Relaxed structures: AuInSe2

One point defect at a time was put into a sheet of AuInSe2: Au-on-Se antisite (4-fold site); Au vacancy. The perfect cell has 36 atoms. Its lattice was held, and the atoms relaxed.

A sheet of AuInSe2, relaxed in PBE (VASP):
36
Lattice="13.0747 0 0 -6.5373 11.323 0 0 0 16.8223" pbc="T T F"
Se 2.179 1.258 6.614
Se 6.537 1.258 6.614
Se 10.896 1.258 6.614
Au 0 2.516 6.563
Au 4.358 2.516 6.563
Au 8.716 2.516 6.563
Se 0 5.032 6.614
Se 4.358 5.032 6.614
Se 8.716 5.032 6.614
Au -2.179 6.291 6.563
Au 2.179 6.291 6.563
Au 6.537 6.291 6.563
Se -2.179 8.807 6.614
Se 2.179 8.807 6.614
Se 6.537 8.807 6.614
Au -4.358 10.065 6.563
Au 0 10.065 6.563
Au 4.358 10.065 6.563
In 2.179 1.258 9.271
In 6.537 1.258 9.271
In 10.896 1.258 9.271
In 0 5.032 9.271
In 4.358 5.032 9.271
In 8.716 5.032 9.271
In -2.179 8.807 9.271
In 2.179 8.807 9.271
In 6.537 8.807 9.271
Se 0 0 10.301
Se 4.358 0 10.301
Se 8.716 0 10.301
Se -2.179 3.774 10.301
Se 2.179 3.774 10.301
Se 6.537 3.774 10.301
Se -4.358 7.549 10.301
Se 0 7.549 10.301
Se 4.358 7.549 10.301

A neutral Au-on-Se antisite (4-fold site) in a sheet of AuInSe2, 36-atom cell, relaxed in PBE (VASP):
36
Lattice="13.0747 0 0 -6.5373 11.323 0 0 0 16.8223" pbc="T T F"
Au 2.179 6.329 6.539
Au 0.033 10.046 6.539
Au 4.325 10.046 6.539
Se 6.576 1.207 6.612
Se 10.857 1.207 6.612
Au 2.179 1.258 6.594
Au 8.716 2.536 6.552
Au -0.212 2.639 6.592
Au 4.57 2.639 6.592
Se 8.716 5.032 6.643
Se 0.025 5.091 6.612
Se 4.333 5.091 6.612
Au -2.197 6.28 6.552
Au 6.555 6.28 6.552
Se -2.116 8.799 6.612
Se 2.179 8.807 6.629
Se 6.474 8.799 6.612
Au -4.358 9.82 6.592
In 2.179 1.258 9.217
In 6.531 1.258 9.265
In 10.902 1.258 9.265
In 0.004 5.027 9.265
In 4.355 5.027 9.265
In 8.716 5.032 9.286
In -2.182 8.813 9.265
In 2.179 8.807 9.282
In 6.54 8.813 9.265
Se 8.716 0.009 10.307
Se -2.175 3.772 10.312
Se 2.179 3.781 10.306
Se 6.533 3.772 10.312
Se -0.008 7.544 10.307
Se 4.366 7.544 10.307
Se -4.358 7.553 10.312
Se -2.174 11.32 10.306
Se 6.532 11.32 10.306

A neutral Au vacancy in a sheet of AuInSe2, 36-atom cell, relaxed in PBE (VASP):
35
Lattice="13.0747 0 0 -6.5373 11.323 0 0 0 16.8223" pbc="T T F"
Se 6.537 1.306 6.604
Se 1.956 1.387 6.631
Se 11.119 1.387 6.631
Au 4.242 2.419 6.597
Au 8.833 2.419 6.597
Se 0 4.775 6.631
Se 4.341 5.023 6.612
Se 8.734 5.023 6.612
Au -2.037 6.238 6.597
Au 2.037 6.238 6.597
Au 6.537 6.291 6.597
Se -2.22 8.783 6.604
Se 2.22 8.783 6.604
Se 6.537 8.827 6.612
Au 0 10.065 6.566
Au -4.333 10.214 6.597
Au 4.333 10.214 6.597
In 2.162 1.268 9.216
In 6.537 1.262 9.238
In 10.912 1.268 9.216
In 0 5.013 9.216
In 4.343 5.024 9.241
In 8.731 5.024 9.241
In -2.182 8.805 9.238
In 2.182 8.805 9.238
In 6.537 8.824 9.241
Se 4.35 0.005 10.286
Se 8.725 0.005 10.286
Se -2.181 3.775 10.333
Se 2.181 3.775 10.333
Se 6.537 3.778 10.297
Se 0 7.539 10.286
Se 4.361 7.547 10.297
Se 8.713 7.547 10.297
Se -6.537 11.321 10.333
